Crystal record: Sc2HfO2 (Immm)

Sc2HfO2 was modelled from Sc2ZrN2 (Immm) by replacing Zr by Hf, then replacing N by O.

Our DFT code relaxed the cell in r2SCAN, with our DFT code's soft PAW datasets, plane waves to 500 eV, Gaussian smearing of 0.1 eV. A copy was also relaxed with the hybrid HSE06 (our DFT code) and PBEsol (our DFT code).

Computing times, on virtual CPUs of a shared AMD EPYC server
Method | k-points | One run
r2SCAN (our DFT code) | 11×11×11 | 42 s on 1 CPU
PBEsol (our DFT code) | 11×11×11 | 33 s on 1 CPU
r2SCAN (our DFT code, second run) | 11×11×11 | 30 s on 1 CPU
OFR2 (VASP) | 11×11×11 | not given
HSE06 (our DFT code) | 9×9×9 | 32 s on 6 CPUs
One run is the wall time to compute the 5-atom cell from scratch, at fixed geometry with those k-points, plus any analysis of its bands, orbitals and charges, which differs between methods.

HSE06 tends to make a metal's bands too wide and its moments too large, so a GGA is often nearer to measurement. The density of states is a broadened average over interpolated bands, and can be 20% or more from the value at the Fermi level itself.

The crystal is orthorhombic (Immm). Its primitive cell in JSON:
{"lattice_angstrom": [[-3.2232, 0.0, 0.0], [0.0, -4.313, 0.0], [-1.6116, -2.1565, 4.8812]], "species": ["O", "O", "Sc", "Sc", "Hf"], "fractional": [[0.3377, 0.8377, 0.3246], [0.6623, 0.1623, 0.6754], [0.6762, 0.6762, 0.6476], [0.3238, 0.3238, 0.3524], [0.0, 0.0, 0.0]]}

Property | Method and value
Formation energy (eV/atom) | r2SCAN gives −2.334, HSE06 gives −2.188, PBEsol gives −2.293
Volume per atom (Å³) | r2SCAN gives 13.57, HSE06 gives 13.54, PBEsol gives 13.27
Bulk modulus (GPa) | HSE06 gives 159, PBEsol gives 159
Density of states at E_F (states/eV per atom) | r2SCAN gives 0.50, HSE06 gives 0.35, PBEsol gives 0.58
Shear modulus (GPa) | HSE06 gives 92, PBEsol gives 75
Debye temperature from elasticity (K) | HSE06 gives 490, PBEsol gives 443

It has no band gap in r2SCAN, and the states at the Fermi level are mainly Sc d and Hf d. It has none in HSE06 either.

At 0 K, r2SCAN finds no imaginary vibration at the zone centre.